Relaxed structures: MgSe

In MgSe, every Mg atom was replaced by Ca or Sr. Each began in the structure of MgSe, and the atoms and the lattice relaxed within its symmetry.

MgSe (Fm-3m), relaxed in PW91 (GPAW):
{"group": "Fm-3m", "cell": {"a": 5.504}, "sites": [["Mg", "4a", 0, 0, 0], ["Se", "4b", 0, 0, 0.5]]}

SrSe (Fm-3m), relaxed in PW91 (GPAW):
{"group": "Fm-3m", "cell": {"a": 6.294}, "sites": [["Se", "4b", 0, 0, 0.5], ["Sr", "4a", 0, 0, 0]]}
